Relaxed structures: GeSi2N4

Biaxial strain was applied to GeSi2N4 in the (001) plane. Positive strain is tensile. The atoms and the rest of the lattice relaxed, so that the only stress is the imposed one.

GeSi2N4 (Imma), -1.6% biaxial strain in the (001) plane, relaxed in PBEsol (VASP):
{"group": "Imma", "cell": {"a": 5.495, "b": 5.515, "c": 8.01}, "sites": [["Ge", "4a", 0, 0, 0], ["N", "8h", 0, 0.0148, 0.2484], ["N", "8i", 0.2462, 0.25, 0.0127], ["Si", "4c", 0.25, 0.25, 0.25], ["Si", "4e", 0, 0.25, 0.6227]]}

GeSi2N4 (Imma), -0.8% biaxial strain in the (001) plane, relaxed in PBEsol (VASP):
{"group": "Imma", "cell": {"a": 5.539, "b": 5.559, "c": 7.962}, "sites": [["Ge", "4a", 0, 0, 0], ["N", "8h", 0, 0.0155, 0.249], ["N", "8i", 0.2452, 0.25, 0.0121], ["Si", "4c", 0.25, 0.25, 0.25], ["Si", "4e", 0, 0.25, 0.6226]]}

GeSi2N4 (Imma), +0.8% biaxial strain in the (001) plane, relaxed in PBEsol (VASP):
{"group": "Imma", "cell": {"a": 5.629, "b": 5.649, "c": 7.868}, "sites": [["Ge", "4a", 0, 0, 0], ["N", "8h", 0, 0.0169, 0.2503], ["N", "8i", 0.2434, 0.25, 0.0109], ["Si", "4c", 0.25, 0.25, 0.25], ["Si", "4e", 0, 0.25, 0.6222]]}

GeSi2N4 (Imma), +1.6% biaxial strain in the (001) plane, relaxed in PBEsol (VASP):
{"group": "Imma", "cell": {"a": 5.673, "b": 5.694, "c": 7.822}, "sites": [["Ge", "4a", 0, 0, 0], ["N", "8h", 0, 0.0175, 0.2509], ["N", "8i", 0.2426, 0.25, 0.0104], ["Si", "4c", 0.25, 0.25, 0.25], ["Si", "4e", 0, 0.25, 0.6219]]}

GeSi2N4 (Imma), +1.6% biaxial strain in the (001) plane, other dimensions held, relaxed in PBEsol (VASP):
{"group": "Imma", "cell": {"a": 5.673, "b": 5.694, "c": 7.915}, "sites": [["Ge", "4a", 0, 0, 0], ["N", "8h", 0, 0.0171, 0.2501], ["N", "8i", 0.2431, 0.25, 0.0111], ["Si", "4c", 0.25, 0.25, 0.25], ["Si", "4e", 0, 0.25, 0.6219]]}
